PdAu4Ag (F-43m)

This crystal was derived from PdCu4In (F-43m) by replacing In by Ag, then replacing Cu by Au.

Structure relaxed by r2SCAN in the program VASP. Also run on that structure: the hybrid HSE06 (VASP). Relaxed separately: PBEsol (VASP) and the machine-learned potential SevenNet-l3i5.

Computing times, on virtual CPUs of a shared Intel Xeon server
Method | k-points | One run
r2SCAN (VASP) | 10×10×10 | not given
r2SCAN (GPAW) | 10×10×10 | 1.7 min on 8 CPUs
PBEsol (VASP) | 10×10×10 | not given
MS-B86bl (VASP) | 10×10×10 | not given
TPSS (VASP) | 10×10×10 | not given
HSE06 (VASP) | 8×8×8 | not given
SevenNet-l3i5 | n/a | under 1 s on 1 CPU
PBEsol+DMFT (w2dynamics) | 14×14×14 | not given
One run is the wall time to compute the 6-atom cell from scratch, at fixed geometry with those k-points, plus any analysis of its bands, orbitals and charges, which differs between methods. HSE06 (VASP) takes its exact exchange from every second k-point along each axis. DMFT's k-points and times are for primitive cells, which can have fewer atoms, and one run covers its bands and all the iterations of its loop.

A machine-learned potential finds that this structure, once disturbed, distorts and gains at least 158 meV per atom. HSE06 tends to make a metal's bands too wide and its moments too large, so a GGA is often nearer to measurement. The density of states is a broadened average over interpolated bands, and can be 20% or more from the value at the Fermi level itself.

The crystal is cubic (F-43m). Its primitive cell in POSCAR format:
PdAu4Ag
1.0
0 3.8163 3.8163
3.8163 0 3.8163
3.8163 3.8163 0
Au Pd Ag
4 1 1
Direct
0.375 0.875 0.375
0.375 0.375 0.875
0.375 0.375 0.375
0.875 0.375 0.375
0 0 0
0.75 0.75 0.75

Property | Method and value
Formation energy (eV/atom) | r2SCAN gives 0.093, PBEsol gives 0.153, SevenNet-l3i5 gives 0.082
Volume per atom (Å³) | r2SCAN gives 18.53, PBEsol gives 17.91, SevenNet-l3i5 gives 19.10
Density of states at E_F (states/eV per atom) | r2SCAN gives 0.30, HSE06 gives 0.23, PBEsol gives 0.33

It has no band gap in r2SCAN, and the states at the Fermi level are mainly Pd d and Au d. It has none in HSE06 either. Dynamical mean-field theory (PBEsol+DMFT in w2dynamics; U = 5.1 eV and J = 0.7 eV on Pd d) describes the paramagnet at 600 K. Such results depend on U and J. The paramagnet is a Fermi liquid. It has a mass enhancement of 1.0 and no large unscreened d moment.

At 0 K, SevenNet-l3i5 finds it unstable, with imaginary vibration at the zone centre (down to 43i cm⁻¹). In r2SCAN it is unstable against its elements.